Crystal record: Pb2ZnHgTe4 (P2/m)

Pb2ZnHgTe4 was modelled from Pb2SnHgSe4 (P2/m) by replacing Se by Te, then replacing Sn by Zn.

r2SCAN: meta-GGA DFT (VASP), gave the structure
HSE06: hybrid DFT (VASP), at the r2SCAN geometry
PBEsol: plane-wave DFT (VASP), relaxed for itself
PET-OMAD-S: machine-learned potential, relaxed for itself

Computing times, on virtual CPUs of a shared AMD EPYC server
Method | k-points | One run
r2SCAN (VASP) | 5×8×5 | not given
r2SCAN (GPAW) | 5×8×5 | 6.8 min on 8 CPUs
PBEsol (VASP) | 5×8×5 | not given
HSE06 (VASP) | 4×8×4 | not given
PET-OMAD-S | n/a | under 1 s on 1 CPU
One run is the wall time to compute the 8-atom cell from scratch, at fixed geometry with those k-points, plus any analysis of its bands, orbitals and charges, which differs between methods. HSE06 (VASP) takes its exact exchange from every second k-point along each axis.

HSE06 tends to make a metal's bands too wide and its moments too large, so a GGA is often nearer to measurement. The density of states is a broadened average over interpolated bands, and can be 20% or more from the value at the Fermi level itself.

The crystal is monoclinic (P2/m). Its primitive cell in POSCAR format:
Pb2ZnHgTe4
1.0
-2.574 0 7.1958
0 -4.3954 0
7.6172 0 0.0395
Te Zn Hg Pb
4 1 1 2
Direct
0.7252 0 0.2533
0.2748 0 0.7467
0.2784 0.5 0.2699
0.7216 0.5 0.7301
0.5 0 0.5
0.5 0.5 0
0 0 0
0 0.5 0.5

At 0 K, PET-OMAD-S finds no imaginary vibration in a supercell of 16 atoms.

Property | r2SCAN | HSE06 | PBEsol | PET-OMAD-S
Formation energy (eV/atom) | −0.278 | n/a | −0.200 | −0.214
Volume per atom (Å³) | 30.17 | n/a | 28.89 | 28.82
Bulk modulus (GPa) | n/a | n/a | n/a | 48
Density of states at E_F (states/eV per atom) | 0.23 | 0.13 | 0.28 | n/a

It has no band gap in r2SCAN. It has none in HSE06 either.